Relaxed structures: Hf2Zr3SiCN3

In Hf2Zr3SiCN3, every Zr atom was replaced by Ti, Nb or Mo. Each began in the structure of Hf2Zr3SiCN3, and the atoms and the lattice relaxed within its symmetry.

Hf2Ti3SiCN3 (Imm2), held on the lattice of Hf2Zr3SiCN3, relaxed in PBEsol (VASP):
{"group": "Imm2", "cell": {"a": 3.275, "b": 4.769, "c": 16.912}, "sites": [["C", "2a", 0, 0, 0.9025], ["Hf", "2b", 0, 0.5, 0.3068], ["Hf", "2b", 0, 0.5, 0.7227], ["N", "2a", 0, 0, 0.308], ["N", "2a", 0, 0, 0.4892], ["N", "2a", 0, 0, 0.7246], ["Si", "2a", 0, 0, 0.0989], ["Ti", "2b", 0, 0.5, 0.0627], ["Ti", "2b", 0, 0.5, 0.4828], ["Ti", "2b", 0, 0.5, 0.9018]]}
